Relaxed structures: K3BiNb2O9

Biaxial strain was applied to K3BiNb2O9 in the (001) plane. Positive strain is tensile. The atoms and the rest of the lattice relaxed, so that the only stress is the imposed one.

K3BiNb2O9 (P4mm), +1.2% biaxial strain in the (001) plane, relaxed in PBE (VASP):
{"group": "P4/mmm", "cell": {"a": 4.15, "c": 12.308}, "sites": [["Bi", "1b", 0, 0, 0.5], ["K", "1c", 0.5, 0.5, 0], ["K", "2h", 0.5, 0.5, 0.3261], ["Nb", "2g", 0, 0, 0.1628], ["O", "1a", 0, 0, 0], ["O", "2e", 0, 0.5, 0.5], ["O", "2g", 0, 0, 0.3203], ["O", "4i", 0, 0.5, 0.1605]]}

K3BiNb2O9 (P4mm), +2.4% biaxial strain in the (001) plane, relaxed in PBE (VASP):
{"group": "P4mm", "cell": {"a": 4.2, "c": 12.274}, "sites": [["Bi", "1a", 0, 0, 0.9956], ["K", "1b", 0.5, 0.5, 0.1696], ["K", "1b", 0.5, 0.5, 0.4957], ["K", "1b", 0.5, 0.5, 0.8217], ["Nb", "1a", 0, 0, 0.3329], ["Nb", "1a", 0, 0, 0.6584], ["O", "1a", 0, 0, 0.1759], ["O", "1a", 0, 0, 0.4957], ["O", "1a", 0, 0, 0.8154], ["O", "2c", 0, 0.5, 0.3353], ["O", "2c", 0, 0.5, 0.656], ["O", "2c", 0, 0.5, 0.9957]]}

K3BiNb2O9 (P4mm), +3.6% biaxial strain in the (001) plane, relaxed in PBE (VASP):
{"group": "P4mm", "cell": {"a": 4.249, "c": 12.249}, "sites": [["Bi", "1a", 0, 0, 0.9956], ["K", "1b", 0.5, 0.5, 0.1694], ["K", "1b", 0.5, 0.5, 0.4957], ["K", "1b", 0.5, 0.5, 0.8218], ["Nb", "1a", 0, 0, 0.333], ["Nb", "1a", 0, 0, 0.6583], ["O", "1a", 0, 0, 0.1766], ["O", "1a", 0, 0, 0.4957], ["O", "1a", 0, 0, 0.8147], ["O", "2c", 0, 0.5, 0.3355], ["O", "2c", 0, 0.5, 0.6558], ["O", "2c", 0, 0.5, 0.9956]]}

K3BiNb2O9 (P4mm), +3.6% biaxial strain in the (001) plane, other dimensions held, relaxed in PBE (VASP):
{"group": "P4mm", "cell": {"a": 4.249, "c": 12.335}, "sites": [["Bi", "1a", 0, 0, 0.9958], ["K", "1b", 0.5, 0.5, 0.1698], ["K", "1b", 0.5, 0.5, 0.4957], ["K", "1b", 0.5, 0.5, 0.8216], ["Nb", "1a", 0, 0, 0.3332], ["Nb", "1a", 0, 0, 0.6582], ["O", "1a", 0, 0, 0.1777], ["O", "1a", 0, 0, 0.4956], ["O", "1a", 0, 0, 0.8135], ["O", "2c", 0, 0.5, 0.3359], ["O", "2c", 0, 0.5, 0.6554], ["O", "2c", 0, 0.5, 0.9956]]}
